Computed properties of Pd5Pb (R32)

This crystal was modelled from Pd5Sn (R32) by replacing Sn by Pb.

r2SCAN: meta-GGA DFT (our DFT code), gave the structure
HSE06: hybrid DFT (our DFT code), relaxed for itself
PBEsol: plane-wave DFT (our DFT code), relaxed for itself
PET-OMat-S: machine-learned potential, relaxed for itself

Computing times, on virtual CPUs of a shared AMD EPYC server
Method | k-points | One run
r2SCAN (our DFT code) | 9×9×9 | 87 s on 1 CPU
r2SCAN (VASP) | 9×9×9 | not given
PBEsol (our DFT code) | 9×9×9 | 43 s on 1 CPU
SCAN+rVV10 (VASP) | 9×9×9 | not given
r2SCAN+SOC (our DFT code) | 9×9×9 | 2.1 min on 2 CPUs
HSE06 (our DFT code) | 7×7×7 | 2.2 min on 6 CPUs
PET-OMat-S | n/a | under 1 s on 1 CPU
PBEsol+DMFT (w2dynamics) | 10×10×10 | not given
One run is the wall time to compute the 6-atom cell from scratch, at fixed geometry with those k-points, plus any analysis of its bands, orbitals and charges, which differs between methods. DMFT's k-points and times are for primitive cells, which can have fewer atoms, and one run covers its bands and all the iterations of its loop.

HSE06 tends to make a metal's bands too wide and its moments too large, so a GGA is often nearer to measurement. The density of states is a broadened average over interpolated bands, and can be 20% or more from the value at the Fermi level itself.

The crystal is trigonal, R32 (No. 155, hexagonal axes), with a = 4.890 Å, c = 14.060 Å. Its sites are Pd 6c (0, 0, 0.1662), 9d (0, 0.6700, 0); Pb 3b (0, 0, 1/2).

Property | r2SCAN | HSE06 | PBEsol | PET-OMat-S
Formation energy (eV/atom) | −0.200 | −0.328 | −0.174 | −0.173
Volume per atom (Å³) | 16.17 | 16.15 | 15.77 | 16.65
Bulk modulus (GPa) | n/a | 152 | 174 | 136
Density of states at E_F (states/eV per atom) | 0.65 | 0.41 | 0.71 | n/a
Shear modulus (GPa) | n/a | 39 | 45 | 29
Debye temperature from elasticity (K) | n/a | 232 | 250 | 204
Highest phonon at Γ (cm⁻¹) | 187 | 188 | 197 | 179

It has no band gap in r2SCAN, and the states at the Fermi level are mainly Pd d. It has none in HSE06 either. Dynamical mean-field theory (PBEsol+DMFT in w2dynamics; U = 5.1 eV and J = 0.7 eV on Pd d) describes the paramagnet at 600 K. Such results depend on U and J. The paramagnet is a Fermi liquid. It has a mass enhancement of 1.1 and no large unscreened d moment.

At 0 K, r2SCAN finds no imaginary vibration at the zone centre.